Relaxed structures from a DFT study of GaAs (F-43m) with Se on 6.25% of the As sites (1.4×10²¹ cm⁻³); periodic array of neutral dopants, at the undoped r2SCAN lattice

They can include metastable forms, forms that only their symmetry keeps from distorting, and reference structures, such as a clean host or a free molecule. Many lattices were held, and may come from another functional.

A doped cell (Ga16As15Se), relaxed in r2SCAN on the undoped crystal's lattice:
{"group": "I-43m", "cell": {"a": 11.336}, "sites": [["As", "6b", 0, 0, 0.5], ["As", "24g", 0.0011, 0.2505, 0.2505], ["Ga", "8c", 0.1302, 0.1302, 0.8698], ["Ga", "24g", 0.1246, 0.3752, 0.6248], ["Se", "2a", 0, 0, 0]]}
